Relaxed structures: TiRu2RhAl2

In TiRu2RhAl2, every Rh atom was replaced by Ni or Pt. Each began in the structure of TiRu2RhAl2, and the atoms and the lattice relaxed within its symmetry.

TiRu2RhAl2 (Cmmm), relaxed in vdW-DF3-opt2 (Quantum ESPRESSO):
{"group": "Cmmm", "cell": {"a": 4.284, "b": 12.617, "c": 3.052}, "sites": [["Al", "4i", 0, 0.3323, 0], ["Rh", "2c", 0, 0.5, 0.5], ["Ru", "4j", 0, 0.1656, 0.5], ["Ti", "2a", 0, 0, 0]]}

TiRu2RhAl2 (Cmmm), relaxed in r2SCAN+rVV10 (our DFT code):
{"group": "Cmmm", "cell": {"a": 4.263, "b": 12.577, "c": 3.034}, "sites": [["Al", "4i", 0, 0.332, 0], ["Rh", "2c", 0, 0.5, 0.5], ["Ru", "4j", 0, 0.1658, 0.5], ["Ti", "2a", 0, 0, 0]]}

TiRu2NiAl2 (Cmmm), relaxed in PBEsol (our DFT code):
{"group": "Cmmm", "cell": {"a": 4.199, "b": 12.239, "c": 3.047}, "sites": [["Al", "4i", 0, 0.3358, 0], ["Ni", "2c", 0, 0.5, 0.5], ["Ru", "4j", 0, 0.1644, 0.5], ["Ti", "2a", 0, 0, 0]]}

TiRu2NiAl2 (Cmmm), relaxed in r2SCAN+rVV10 (our DFT code):
{"group": "Cmmm", "cell": {"a": 4.199, "b": 12.276, "c": 3.05}, "sites": [["Al", "4i", 0, 0.3351, 0], ["Ni", "2c", 0, 0.5, 0.5], ["Ru", "4j", 0, 0.1641, 0.5], ["Ti", "2a", 0, 0, 0]]}

TiRu2NiAl2 (Cmmm), relaxed in HSE06 (our DFT code):
{"group": "Cmmm", "cell": {"a": 4.182, "b": 12.298, "c": 3.05}, "sites": [["Al", "4i", 0, 0.3333, 0], ["Ni", "2c", 0, 0.5, 0.5], ["Ru", "4j", 0, 0.1628, 0.5], ["Ti", "2a", 0, 0, 0]]}

TiRu2PtAl2 (Cmmm), relaxed in vdW-DF3-opt2 (Quantum ESPRESSO):
{"group": "Cmmm", "cell": {"a": 4.296, "b": 12.531, "c": 3.128}, "sites": [["Al", "4i", 0, 0.3294, 0], ["Pt", "2c", 0, 0.5, 0.5], ["Ru", "4j", 0, 0.1639, 0.5], ["Ti", "2a", 0, 0, 0]]}

TiRu2PtAl2 (Cmmm), relaxed in r2SCAN+rVV10 (our DFT code):
{"group": "Cmmm", "cell": {"a": 4.273, "b": 12.495, "c": 3.108}, "sites": [["Al", "4i", 0, 0.329, 0], ["Pt", "2c", 0, 0.5, 0.5], ["Ru", "4j", 0, 0.164, 0.5], ["Ti", "2a", 0, 0, 0]]}

TiRu2NiAl2 (Cmmm), held on the lattice of TiRu2RhAl2, relaxed in r2SCAN (our DFT code):
{"group": "Cmmm", "cell": {"a": 4.272, "b": 12.602, "c": 3.04}, "sites": [["Al", "4i", 0, 0.3343, 0], ["Ni", "2c", 0, 0.5, 0.5], ["Ru", "4j", 0, 0.1635, 0.5], ["Ti", "2a", 0, 0, 0]]}

TiRu2NiAl2 (Cmmm), held on the lattice of TiRu2RhAl2, relaxed in PBEsol (our DFT code):
{"group": "Cmmm", "cell": {"a": 4.258, "b": 12.541, "c": 3.033}, "sites": [["Al", "4i", 0, 0.3351, 0], ["Ni", "2c", 0, 0.5, 0.5], ["Ru", "4j", 0, 0.1638, 0.5], ["Ti", "2a", 0, 0, 0]]}

TiRu2NiAl2 (Cmmm), held on the lattice of TiRu2RhAl2, relaxed in r2SCAN+rVV10 (our DFT code):
{"group": "Cmmm", "cell": {"a": 4.263, "b": 12.577, "c": 3.034}, "sites": [["Al", "4i", 0, 0.3344, 0], ["Ni", "2c", 0, 0.5, 0.5], ["Ru", "4j", 0, 0.1635, 0.5], ["Ti", "2a", 0, 0, 0]]}

TiRu2NiAl2 (Cmmm), held on the lattice of TiRu2RhAl2, relaxed in HSE06 (our DFT code):
{"group": "Cmmm", "cell": {"a": 4.264, "b": 12.566, "c": 3.02}, "sites": [["Al", "4i", 0, 0.3328, 0], ["Ni", "2c", 0, 0.5, 0.5], ["Ru", "4j", 0, 0.1622, 0.5], ["Ti", "2a", 0, 0, 0]]}
